Relaxed structures: TiPd2

The outermost plane of Pd on both faces of a (001) film of TiPd2 was replaced by Co, Pt or Au. The film has 6 atoms in its cell. They relaxed, at the in-plane lattice that an earlier step gave it.

A (001) film of TiPd2, about 9 Å thick, relaxed in PBEsol:
6
Lattice="3.2252 0 0 0 3.2252 0 0 0 20.0068" pbc="T T F"
Pd 0 0 6.515
Ti 1.613 1.613 7.928
Pd 0 0 9.239
Pd 1.613 1.613 10.768
Ti 0 0 12.079
Pd 1.613 1.613 13.492

A (001) film of TiPd2, about 9 Å thick, with Co for the outermost Pd, spin-polarized, relaxed in PBEsol:
6
Lattice="3.2252 0 0 0 3.2252 0 0 0 19.9777" pbc="T T F"
Co 0 0 6.625
Ti 1.613 1.613 7.785
Pd 0 0 9.207
Pd 1.613 1.613 10.771
Ti 0 0 12.192
Co 1.613 1.613 13.353

A (001) film of TiPd2, about 9 Å thick, with Pt for the outermost Pd, relaxed in PBEsol:
6
Lattice="3.2252 0 0 0 3.2252 0 0 0 19.9777" pbc="T T F"
Pt 0 0 6.528
Ti 1.613 1.613 7.847
Pd 0 0 9.248
Pd 1.613 1.613 10.73
Ti 0 0 12.131
Pt 1.613 1.613 13.449

A (001) film of TiPd2, about 9 Å thick, with Au for the outermost Pd, relaxed in PBEsol:
6
Lattice="3.2252 0 0 0 3.2252 0 0 0 19.9777" pbc="T T F"
Au 0 0 6.374
Ti 1.613 1.613 7.909
Pd 0 0 9.215
Pd 1.613 1.613 10.762
Ti 0 0 12.069
Au 1.613 1.613 13.604
